Relaxed structures: TaNbRu2

In TaNbRu2, every Ru atom was replaced by Mo or Ag. Each began in the structure of TaNbRu2, and the atoms and the lattice relaxed within its symmetry.

TaNbRu2 (P4/mmm), relaxed in rev-vdW-DF2 (Quantum ESPRESSO):
{"group": "P4/mmm", "cell": {"a": 3.048, "c": 6.822}, "sites": [["Nb", "1b", 0, 0, 0.5], ["Ru", "2h", 0.5, 0.5, 0.2316], ["Ta", "1a", 0, 0, 0]]}

TaNbRu2 (P4/mmm), relaxed in PBE (CP2K):
{"group": "P4/mmm", "cell": {"a": 3.068, "c": 6.86}, "sites": [["Nb", "1b", 0, 0, 0.5], ["Ru", "2h", 0.5, 0.5, 0.2292], ["Ta", "1a", 0, 0, 0]]}

TaNbMo2 (P4/mmm), relaxed in rev-vdW-DF2 (Quantum ESPRESSO):
{"group": "P4/mmm", "cell": {"a": 3.213, "c": 6.424}, "sites": [["Mo", "2h", 0.5, 0.5, 0.2504], ["Nb", "1b", 0, 0, 0.5], ["Ta", "1a", 0, 0, 0]]}

TaNbAg2 (P4/mmm), relaxed in rev-vdW-DF2 (Quantum ESPRESSO):
{"group": "P4/mmm", "cell": {"a": 2.787, "c": 8.858}, "sites": [["Ag", "2h", 0.5, 0.5, 0.2482], ["Nb", "1b", 0, 0, 0.5], ["Ta", "1a", 0, 0, 0]]}

TaNbAg2 (P4/mmm), relaxed in r2SCAN (our DFT code):
{"group": "P4/mmm", "cell": {"a": 2.788, "c": 8.905}, "sites": [["Ag", "2h", 0.5, 0.5, 0.2476], ["Nb", "1b", 0, 0, 0.5], ["Ta", "1a", 0, 0, 0]]}

TaNbAg2 (P4/mmm), relaxed in PBE (CP2K):
{"group": "P4/mmm", "cell": {"a": 2.805, "c": 8.979}, "sites": [["Ag", "2h", 0.5, 0.5, 0.247], ["Nb", "1b", 0, 0, 0.5], ["Ta", "1a", 0, 0, 0]]}

TaNbAg2 (P4/mmm), held on the lattice of TaNbRu2, relaxed in PBEsol (our DFT code):
{"group": "P4/mmm", "cell": {"a": 3.032, "c": 6.773}, "sites": [["Ag", "2h", 0.5, 0.5, 0.2484], ["Nb", "1b", 0, 0, 0.5], ["Ta", "1a", 0, 0, 0]]}

TaNbAg2 (P4/mmm), held on the lattice of TaNbRu2, relaxed in rev-vdW-DF2 (Quantum ESPRESSO):
{"group": "P4/mmm", "cell": {"a": 3.048, "c": 6.822}, "sites": [["Ag", "2h", 0.5, 0.5, 0.2484], ["Nb", "1b", 0, 0, 0.5], ["Ta", "1a", 0, 0, 0]]}
